Relaxed structures: Ta6Mo

A uniaxial stress strained Ta6Mo along [010]. Positive strain is tensile. The atoms and the rest of the lattice relaxed, so that the only stress is the imposed one.

Ta6Mo (C2/m), +1% uniaxial strain along [010], relaxed in PBEsol:
{"group": "C2/m", "cell": {"a": 10.27, "b": 3.275, "c": 7.289, "beta": 98.35}, "sites": [["Mo", "2a", 0, 0, 0], ["Ta", "4i", 0.0715, 0.5, 0.722], ["Ta", "4i", 0.1431, 0, 0.4338], ["Ta", "4i", 0.2061, 0.5, 0.1397]]}

Ta6Mo (C2/m), +2% uniaxial strain along [010], relaxed in PBEsol:
{"group": "C2/m", "cell": {"a": 10.233, "b": 3.307, "c": 7.266, "beta": 98.33}, "sites": [["Mo", "2a", 0, 0, 0], ["Ta", "4i", 0.0715, 0.5, 0.7219], ["Ta", "4i", 0.1432, 0, 0.4339], ["Ta", "4i", 0.2062, 0.5, 0.1397]]}

Ta6Mo (C2/m), +3% uniaxial strain along [010], relaxed in PBEsol:
{"group": "C2/m", "cell": {"a": 10.197, "b": 3.34, "c": 7.243, "beta": 98.29}, "sites": [["Mo", "2a", 0, 0, 0], ["Ta", "4i", 0.0715, 0.5, 0.7219], ["Ta", "4i", 0.1432, 0, 0.434], ["Ta", "4i", 0.2064, 0.5, 0.1397]]}

Ta6Mo (C2/m), +3% uniaxial strain along [010], other dimensions held, relaxed in PBEsol:
{"group": "C2/m", "cell": {"a": 10.309, "b": 3.34, "c": 7.313, "beta": 98.35}, "sites": [["Mo", "2a", 0, 0, 0], ["Ta", "4i", 0.0714, 0.5, 0.7224], ["Ta", "4i", 0.1432, 0, 0.4342], ["Ta", "4i", 0.2059, 0.5, 0.1396]]}
